Relaxed structures: TaNiSi

In TaNiSi, every Ta atom was replaced by V or Nb. Each began in the structure of TaNiSi, and the atoms and the lattice relaxed within its symmetry.

TaNiSi (F-43m), relaxed in optB88-vdW (VASP):
{"group": "F-43m", "cell": {"a": 5.67}, "sites": [["Ni", "4a", 0, 0, 0], ["Si", "4d", 0.25, 0.25, 0.75], ["Ta", "4c", 0.25, 0.25, 0.25]]}

TaNiSi (F-43m), relaxed in AM05 (SIESTA):
{"group": "F-43m", "cell": {"a": 5.604}, "sites": [["Ni", "4a", 0, 0, 0], ["Si", "4d", 0.25, 0.25, 0.75], ["Ta", "4c", 0.25, 0.25, 0.25]]}

NbNiSi (F-43m), relaxed in PBEsol (our DFT code):
{"group": "F-43m", "cell": {"a": 5.614}, "sites": [["Nb", "4c", 0.25, 0.25, 0.25], ["Ni", "4a", 0, 0, 0], ["Si", "4d", 0.25, 0.25, 0.75]]}

NbNiSi (F-43m), relaxed in optB88-vdW (VASP):
{"group": "F-43m", "cell": {"a": 5.673}, "sites": [["Nb", "4c", 0.25, 0.25, 0.25], ["Ni", "4a", 0, 0, 0], ["Si", "4d", 0.25, 0.25, 0.75]]}

NbNiSi (F-43m), relaxed in r2SCAN (our DFT code):
{"group": "F-43m", "cell": {"a": 5.641}, "sites": [["Nb", "4c", 0.25, 0.25, 0.25], ["Ni", "4a", 0, 0, 0], ["Si", "4d", 0.25, 0.25, 0.75]]}

NbNiSi (F-43m), relaxed in AM05 (SIESTA):
{"group": "F-43m", "cell": {"a": 5.613}, "sites": [["Nb", "4c", 0.25, 0.25, 0.25], ["Ni", "4a", 0, 0, 0], ["Si", "4d", 0.25, 0.25, 0.75]]}
